Relaxed structures: Ni2P2O7

Films of Ni2P2O7 with (110) faces were cut to different thicknesses. Each has the bulk's composition, and bare surfaces. The in-plane lattice was held at the bulk's, and all atoms relaxed.

The (110) surface of Ni2P2O7 (C2/m), 5.0 Å film, spin-polarized, not the ground state, relaxed in HSE06:
11
Lattice="4.48 -0.0153 0 -0.7098 5.189 0 0 0 16.8583" pbc="T T F"
O 1.484 0.97 6.508
O 3.149 2.956 6.476
Ni -0.074 4.42 7.032
P 2.162 2.107 7.245
O 1.156 3.077 7.933
O 2.927 1.392 8.429
O -0.491 4.91 8.925
P 3.693 0.676 9.613
Ni 0.739 3.567 9.826
O -0.11 1.829 10.351
O 1.995 5.016 10.382

The (110) surface of Ni2P2O7 (C2/m), 5.0 Å film, spin-polarized, not the ground state, relaxed in PBEsol:
11
Lattice="4.4521 0 0 -0.6877 5.153 0 0 0 16.8583" pbc="T T F"
O 1.466 0.948 6.49
O 3.13 2.972 6.466
Ni -0.062 4.4 7.038
P 2.144 2.1 7.236
O 1.111 3.053 7.941
O 2.914 1.393 8.429
O -0.423 4.886 8.917
P 3.683 0.685 9.622
Ni 0.75 3.538 9.82
O -0.091 1.837 10.368
O 2.009 4.967 10.393

The (110) surface of Ni2P2O7 (C2/m), 5.0 Å film, spin-polarized, not the ground state, relaxed in r2SCAN:
11
Lattice="4.464 -0.0093 0 -0.7004 5.1723 0 0 0 16.8583" pbc="T T F"
O 1.473 0.966 6.502
O 3.142 2.957 6.47
Ni -0.072 4.412 7.031
P 2.154 2.105 7.242
O 1.144 3.073 7.936
O 2.919 1.391 8.429
O -0.471 4.891 8.922
P 3.683 0.678 9.617
Ni 0.745 3.552 9.827
O -0.1 1.826 10.356
O 1.995 4.998 10.388

The (110) surface of Ni2P2O7 (C2/m), 9.9 Å film, spin-polarized, not the ground state, relaxed in HSE06:
22
Lattice="4.48 -0.0153 0 -0.7098 5.189 0 0 0 21.8196" pbc="T T F"
O 3.095 2.985 6.404
O 1.583 0.895 6.677
Ni -0.051 4.34 7.058
P 2.205 2.133 7.284
O 1.184 3.043 8.011
O 3.189 1.628 8.436
O 3.726 4.668 8.866
P 3.643 0.604 9.525
Ni 0.673 3.433 10.015
O 2.409 0.028 10.203
O 0.002 1.495 10.447
O 2.06 2.702 11.373
O -0.347 4.17 11.617
Ni 1.388 0.765 11.804
P 2.899 3.579 12.294
O 2.106 4.703 12.954
O 3.352 2.554 13.384
O 0.878 1.155 13.808
P -0.143 2.065 14.536
Ni 1.403 5.046 14.761
O 0.479 3.303 15.143
O 3.446 1.198 15.415

The (110) surface of Ni2P2O7 (C2/m), 9.9 Å film, spin-polarized, not the ground state, relaxed in PBEsol:
22
Lattice="4.4521 0 0 -0.6877 5.153 0 0 0 21.8196" pbc="T T F"
O 3.11 3.007 6.41
O 1.576 0.894 6.68
Ni -0.015 4.33 7.088
P 2.215 2.138 7.291
O 1.194 3.043 8.053
O 3.23 1.624 8.427
O 3.737 4.599 8.895
P 3.635 0.601 9.545
Ni 0.679 3.417 10.015
O 2.372 0.032 10.205
O 0.011 1.494 10.483
O 2.053 2.684 11.337
O -0.309 4.146 11.614
Ni 1.385 0.761 11.804
P 2.88 3.576 12.275
O 2.09 4.731 12.924
O 3.285 2.554 13.393
O 0.869 1.134 13.767
P -0.152 2.039 14.528
Ni 1.391 5.001 14.732
O 0.487 3.284 15.14
O 3.405 1.17 15.41

The (110) surface of Ni2P2O7 (C2/m), 9.9 Å film, spin-polarized, not the ground state, relaxed in r2SCAN:
22
Lattice="4.464 -0.0093 0 -0.7004 5.1723 0 0 0 21.8196" pbc="T T F"
O 3.096 2.996 6.405
O 1.582 0.896 6.688
Ni -0.038 4.337 7.071
P 2.21 2.139 7.291
O 1.19 3.045 8.031
O 3.212 1.636 8.433
O 3.719 4.638 8.88
P 3.632 0.605 9.533
Ni 0.671 3.424 10.014
O 2.383 0.037 10.195
O 0 1.49 10.467
O 2.06 2.698 11.353
O -0.323 4.151 11.625
Ni 1.389 0.764 11.806
P 2.892 3.573 12.287
O 2.105 4.713 12.939
O 3.312 2.543 13.387
O 0.87 1.143 13.788
P -0.15 2.049 14.529
Ni 1.398 5.023 14.749
O 0.478 3.292 15.132
O 3.428 1.183 15.414

The (110) surface of Ni2P2O7 (C2/m), 14.9 Å film, spin-polarized, not the ground state, relaxed in HSE06:
33
Lattice="4.48 -0.0153 0 -0.7098 5.189 0 0 0 26.7809" pbc="T T F"
O 3.085 2.988 6.392
O 1.575 0.902 6.656
Ni -0.064 4.35 7.033
P 2.189 2.139 7.27
O 1.164 3.05 7.991
O 3.152 1.644 8.441
O 3.714 4.691 8.831
P 3.633 0.612 9.514
Ni 0.66 3.431 9.997
O 2.407 0.021 10.202
O -0.005 1.515 10.426
O 2.045 2.666 11.477
O -0.439 4.238 11.497
Ni 1.364 0.729 11.815
P 2.888 3.631 12.295
O 2.05 4.681 13.004
O 3.615 2.791 13.39
O 0.699 0.916 13.777
P -0.139 1.966 14.486
Ni 1.385 4.869 14.966
O 3.188 1.359 15.284
O 0.704 2.931 15.304
O 2.754 4.083 16.355
O 1.052 0.388 16.579
Ni 2.089 2.166 16.784
P 3.596 4.97 17.266
O 3.515 0.891 17.95
O -0.403 3.954 18.34
O 1.585 2.547 18.79
P 0.56 3.458 19.511
Ni 2.813 1.247 19.748
O 1.174 4.695 20.125
O -0.336 2.61 20.389

The (110) surface of Ni2P2O7 (C2/m), 14.9 Å film, spin-polarized, not the ground state, relaxed in PBEsol:
33
Lattice="4.4521 0 0 -0.6877 5.153 0 0 0 26.7809" pbc="T T F"
O 3.121 3.009 6.409
O 1.585 0.9 6.671
Ni -0.007 4.34 7.076
P 2.22 2.144 7.289
O 1.197 3.05 8.046
O 3.216 1.634 8.44
O 3.744 4.619 8.875
P 3.644 0.608 9.548
Ni 0.682 3.417 10.012
O 2.386 0.03 10.219
O 0.021 1.516 10.474
O 2.045 2.651 11.455
O -0.397 4.228 11.494
Ni 1.373 0.728 11.827
P 2.882 3.63 12.286
O 2.044 4.694 13.002
O 3.602 2.785 13.39
O 0.707 0.876 13.778
P -0.131 1.94 14.495
Ni 1.378 4.842 14.954
O 3.148 1.343 15.287
O 0.706 2.919 15.326
O 2.73 4.054 16.307
O 1.053 0.387 16.562
Ni 2.069 2.153 16.769
P 3.559 4.963 17.233
O 3.459 0.951 17.906
O -0.465 3.937 18.341
O 1.554 2.52 18.735
P 0.531 3.427 19.492
Ni 2.758 1.231 19.705
O 1.166 4.67 20.11
O 4.082 2.561 20.372

The (110) surface of Ni2P2O7 (C2/m), 14.9 Å film, spin-polarized, not the ground state, relaxed in r2SCAN:
33
Lattice="4.464 -0.0093 0 -0.7004 5.1723 0 0 0 26.7809" pbc="T T F"
O 3.092 3.005 6.397
O 1.58 0.909 6.671
Ni -0.044 4.354 7.049
P 2.201 2.151 7.28
O 1.177 3.059 8.015
O 3.181 1.657 8.442
O 3.715 4.668 8.849
P 3.629 0.62 9.527
Ni 0.666 3.429 10.001
O 2.389 0.037 10.201
O 0.001 1.518 10.449
O 2.044 2.665 11.467
O -0.419 4.233 11.499
Ni 1.368 0.734 11.823
P 2.886 3.631 12.291
O 2.048 4.687 13.001
O 3.605 2.787 13.39
O 0.699 0.897 13.78
P -0.139 1.953 14.489
Ni 1.378 4.85 14.958
O 3.166 1.35 15.282
O 0.703 2.918 15.314
O 2.746 4.066 16.331
O 1.058 0.375 16.58
Ni 2.081 2.155 16.78
P 3.582 4.954 17.254
O 3.496 0.906 17.932
O -0.434 3.927 18.339
O 1.57 2.525 18.766
P 0.546 3.432 19.501
Ni 2.791 1.23 19.732
O 1.167 4.675 20.11
O -0.345 2.579 20.384
